Relaxed structures: ZnAl

In ZnAl, one Zn atom in 16 was replaced by Mg, Cu or Cd. All runs used one cell of 32 atoms, in which the atoms and the lattice relaxed.

ZnAl (P4/mmm), relaxed in r2SCAN:
{"group": "P4/mmm", "cell": {"a": 2.805, "c": 3.895}, "sites": [["Al", "1d", 0.5, 0.5, 0.5], ["Zn", "1a", 0, 0, 0]]}

ZnAl (P4/mmm), relaxed in PBEsol:
{"group": "P4/mmm", "cell": {"a": 2.809, "c": 3.879}, "sites": [["Al", "1d", 0.5, 0.5, 0.5], ["Zn", "1a", 0, 0, 0]]}

ZnAl (P4/mmm), relaxed in HISS:
{"group": "P4/mmm", "cell": {"a": 2.813, "c": 3.978}, "sites": [["Al", "1d", 0.5, 0.5, 0.5], ["Zn", "1a", 0, 0, 0]]}

ZnAl (P4/mmm), relaxed in HSE06:
{"group": "P4/mmm", "cell": {"a": 2.832, "c": 3.976}, "sites": [["Al", "1d", 0.5, 0.5, 0.5], ["Zn", "1a", 0, 0, 0]]}

Mg substituting for Zn in ZnAl (P4/mmm), 1 in 16, relaxed in r2SCAN:
{"group": "I4/mmm", "cell": {"a": 7.95, "c": 15.718}, "sites": [["Al", "16n", 0, 0.2488, 0.3755], ["Al", "16n", 0, 0.2535, 0.1282], ["Mg", "2a", 0, 0, 0], ["Zn", "2b", 0, 0, 0.5], ["Zn", "4c", 0, 0.5, 0], ["Zn", "4d", 0, 0.5, 0.25], ["Zn", "4e", 0, 0, 0.2501], ["Zn", "8f", 0.25, 0.25, 0.25], ["Zn", "8h", 0.2499, 0.2499, 0.5]]}

Mg substituting for Zn in ZnAl (P4/mmm), 1 in 16, relaxed in PBEsol:
{"group": "I4/mmm", "cell": {"a": 7.973, "c": 15.617}, "sites": [["Al", "16n", 0, 0.2488, 0.3756], ["Al", "16n", 0, 0.2536, 0.1284], ["Mg", "2a", 0, 0, 0], ["Zn", "2b", 0, 0, 0.5], ["Zn", "4c", 0, 0.5, 0], ["Zn", "4d", 0, 0.5, 0.25], ["Zn", "4e", 0, 0, 0.2502], ["Zn", "8f", 0.25, 0.25, 0.25], ["Zn", "8h", 0.2499, 0.2499, 0]]}

Mg substituting for Zn in ZnAl (P4/mmm), 1 in 16, relaxed in HISS:
{"group": "I4/mmm", "cell": {"a": 7.98, "c": 16.007}, "sites": [["Al", "16n", 0, 0.249, 0.3753], ["Al", "16n", 0, 0.2528, 0.1278], ["Mg", "2a", 0, 0, 0], ["Zn", "2b", 0, 0, 0.5], ["Zn", "4c", 0, 0.5, 0], ["Zn", "4d", 0, 0.5, 0.25], ["Zn", "4e", 0, 0, 0.2503], ["Zn", "8f", 0.25, 0.25, 0.25], ["Zn", "8h", 0.249, 0.249, 0.5]]}

Mg substituting for Zn in ZnAl (P4/mmm), 1 in 16, relaxed in HSE06:
{"group": "I4/mmm", "cell": {"a": 8.022, "c": 16.043}, "sites": [["Al", "16n", 0, 0.2491, 0.3755], ["Al", "16n", 0, 0.2528, 0.1278], ["Mg", "2a", 0, 0, 0], ["Zn", "2b", 0, 0, 0.5], ["Zn", "4c", 0, 0.5, 0], ["Zn", "4d", 0, 0.5, 0.25], ["Zn", "4e", 0, 0, 0.2504], ["Zn", "8f", 0.25, 0.25, 0.25], ["Zn", "8h", 0.2493, 0.2493, 0.5]]}

Cu substituting for Zn in ZnAl (P4/mmm), 1 in 16, relaxed in r2SCAN:
{"group": "I4/mmm", "cell": {"a": 7.901, "c": 15.579}, "sites": [["Al", "16n", 0, 0.2467, 0.1228], ["Al", "16n", 0, 0.2512, 0.3756], ["Cu", "2a", 0, 0, 0], ["Zn", "2b", 0, 0, 0.5], ["Zn", "4c", 0, 0.5, 0], ["Zn", "4d", 0, 0.5, 0.25], ["Zn", "4e", 0, 0, 0.251], ["Zn", "8f", 0.25, 0.25, 0.25], ["Zn", "8h", 0.248, 0.248, 0]]}

Cu substituting for Zn in ZnAl (P4/mmm), 1 in 16, relaxed in PBEsol:
{"group": "I4/mmm", "cell": {"a": 7.904, "c": 15.537}, "sites": [["Al", "16n", 0, 0.2466, 0.1227], ["Al", "16n", 0, 0.2512, 0.3756], ["Cu", "2a", 0, 0, 0], ["Zn", "2b", 0, 0, 0.5], ["Zn", "4c", 0, 0.5, 0], ["Zn", "4d", 0, 0.5, 0.25], ["Zn", "4e", 0, 0, 0.251], ["Zn", "8f", 0.25, 0.25, 0.25], ["Zn", "8h", 0.248, 0.248, 0]]}

Cu substituting for Zn in ZnAl (P4/mmm), 1 in 16, relaxed in HISS:
{"group": "I4/mmm", "cell": {"a": 7.958, "c": 15.785}, "sites": [["Al", "16n", 0, 0.2466, 0.1231], ["Al", "16n", 0, 0.2511, 0.3759], ["Cu", "2a", 0, 0, 0], ["Zn", "2b", 0, 0, 0.5], ["Zn", "4c", 0, 0.5, 0], ["Zn", "4d", 0, 0.5, 0.25], ["Zn", "4e", 0, 0, 0.251], ["Zn", "8f", 0.25, 0.25, 0.25], ["Zn", "8h", 0.2475, 0.2475, 0]]}

Cu substituting for Zn in ZnAl (P4/mmm), 1 in 16, relaxed in HSE06:
{"group": "I4/mmm", "cell": {"a": 7.992, "c": 15.848}, "sites": [["Al", "16n", 0, 0.2464, 0.123], ["Al", "16n", 0, 0.2512, 0.3759], ["Cu", "2a", 0, 0, 0], ["Zn", "2b", 0, 0, 0.5], ["Zn", "4c", 0, 0.5, 0], ["Zn", "4d", 0, 0.5, 0.25], ["Zn", "4e", 0, 0, 0.251], ["Zn", "8f", 0.25, 0.25, 0.25], ["Zn", "8h", 0.2474, 0.2474, 0]]}

Cd substituting for Zn in ZnAl (P4/mmm), 1 in 16, relaxed in r2SCAN:
{"group": "I4/mmm", "cell": {"a": 7.959, "c": 15.745}, "sites": [["Al", "16n", 0, 0.2496, 0.3752], ["Al", "16n", 0, 0.2543, 0.1283], ["Cd", "2a", 0, 0, 0], ["Zn", "2b", 0, 0, 0.5], ["Zn", "4c", 0, 0.5, 0], ["Zn", "4d", 0, 0.5, 0.25], ["Zn", "4e", 0, 0, 0.2511], ["Zn", "8f", 0.25, 0.25, 0.25], ["Zn", "8h", 0.2456, 0.2456, 0.5]]}

Cd substituting for Zn in ZnAl (P4/mmm), 1 in 16, relaxed in PBEsol:
{"group": "I4/mmm", "cell": {"a": 7.982, "c": 15.62}, "sites": [["Al", "16n", 0, 0.2496, 0.3752], ["Al", "16n", 0, 0.2543, 0.1282], ["Cd", "2a", 0, 0, 0], ["Zn", "2b", 0, 0, 0.5], ["Zn", "4c", 0, 0.5, 0], ["Zn", "4d", 0, 0.5, 0.25], ["Zn", "4e", 0, 0, 0.251], ["Zn", "8f", 0.25, 0.25, 0.25], ["Zn", "8h", 0.2459, 0.2459, 0.5]]}

Cd substituting for Zn in ZnAl (P4/mmm), 1 in 16, relaxed in HISS:
{"group": "I4/mmm", "cell": {"a": 7.99, "c": 16.025}, "sites": [["Al", "16n", 0, 0.2497, 0.3752], ["Al", "16n", 0, 0.254, 0.1281], ["Cd", "2a", 0, 0, 0], ["Zn", "2b", 0, 0, 0.5], ["Zn", "4c", 0, 0.5, 0], ["Zn", "4d", 0, 0.5, 0.25], ["Zn", "4e", 0, 0, 0.2512], ["Zn", "8f", 0.25, 0.25, 0.25], ["Zn", "8h", 0.2456, 0.2456, 0.5]]}

Cd substituting for Zn in ZnAl (P4/mmm), 1 in 16, relaxed in HSE06:
{"group": "I4/mmm", "cell": {"a": 8.023, "c": 16.098}, "sites": [["Al", "16n", 0, 0.2497, 0.3752], ["Al", "16n", 0, 0.2539, 0.1281], ["Cd", "2a", 0, 0, 0], ["Zn", "2b", 0, 0, 0.5], ["Zn", "4c", 0, 0.5, 0], ["Zn", "4d", 0, 0.5, 0.25], ["Zn", "4e", 0, 0, 0.2513], ["Zn", "8f", 0.25, 0.25, 0.25], ["Zn", "8h", 0.2455, 0.2455, 0.5]]}
